Computed properties of BaPdCl4 (I4/mcm)

This crystal was built from BaPdF4 (I4/mcm) by replacing F by Cl.

How was it computed?
The geometry is from r2SCAN (our DFT code, 500 eV cutoff) under symmetry constraints. Values from the hybrid HSE06 (our DFT code) and PBEsol (our DFT code) follow a separate relaxation.

Computing times, on virtual CPUs of a shared AMD EPYC server
Method | k-points | One run
r2SCAN (our DFT code) | 5×5×5 | 96 s on 1 CPU
PBEsol (our DFT code) | 5×5×5 | 81 s on 1 CPU
r2SCAN-L (VASP) | 5×5×5 | not given
DD-RSH-CAM (our DFT code) | 3×3×3 | 65 s on 2 CPUs
HSE06 (our DFT code) | 2×2×2 | 46 s on 1 CPU
PBEsol+DMFT (w2dynamics) | 6×6×6 | not given
One run is the wall time to compute the 12-atom cell from scratch, at fixed geometry with those k-points, plus any analysis of its bands, orbitals and charges, which differs between methods. One run of DD-RSH-CAM (our DFT code) leaves out the run for its permittivity. Semilocal runs correct the energies, forces and stresses of HSE06 (our DFT code) for a coarse k-mesh, and a single run's time leaves them out. DMFT's k-points and times are for primitive cells, which can have fewer atoms, and one run covers its bands and all the iterations of its loop.

The HSE06 k-mesh is coarse, which can put its gap about 0.05 eV off.

What does the calculation predict?
Property | Method and value
Band gap (eV) | r2SCAN gives 1.30, HSE06 gives 2.73, PBEsol gives 0.99
Formation energy (eV/atom) | r2SCAN gives −1.778, HSE06 gives −1.715, PBEsol gives −1.559
Volume per atom (Å³) | r2SCAN gives 28.32, HSE06 gives 28.58, PBEsol gives 27.19
Mean static permittivity | r2SCAN gives 6.4
Bulk modulus (GPa) | HSE06 gives 32, PBEsol gives 35

In r2SCAN the gap is indirect; the valence edge is mainly Pd d and Cl p; the conduction edge is mainly Pd d and Cl p. The hybrid DD-RSH-CAM in our DFT code disagrees on the band gap, giving 4.82 eV. Dynamical mean-field theory (PBEsol+DMFT in w2dynamics; U = 5.2 eV and J = 0.7 eV on Pd d; a static U of 4 eV on Cl p) describes the paramagnet at 600 K. Such results depend on U and J, and a gap is typically 0.6 eV off. The paramagnet is an insulator, whose states are 77% Pd d just below the gap and 49% just above. It has a gap of about 1.3 eV and no large unscreened d moment.

What is known of its stability?
At 0 K, r2SCAN finds no imaginary vibration at the zone centre.

Where are the atoms?
The crystal is tetragonal (I4/mcm). Its primitive cell in extended XYZ format, in Å:
12
Lattice="-3.6393 3.6393 6.4156 3.6393 -3.6393 6.4156 3.6393 3.6393 -6.4156" pbc="T T T"
Cl 1.179 4.818 1.615
Cl 2.46 -1.179 4.8
Cl 2.46 1.179 1.615
Cl 1.179 2.46 4.8
Cl 2.46 -1.179 8.031
Cl 1.179 4.818 -1.615
Cl 1.179 2.46 8.031
Cl 2.46 1.179 -1.615
Pd 0 3.639 0
Pd 3.639 0 0
Ba 0 0 3.208
Ba 0 0 9.623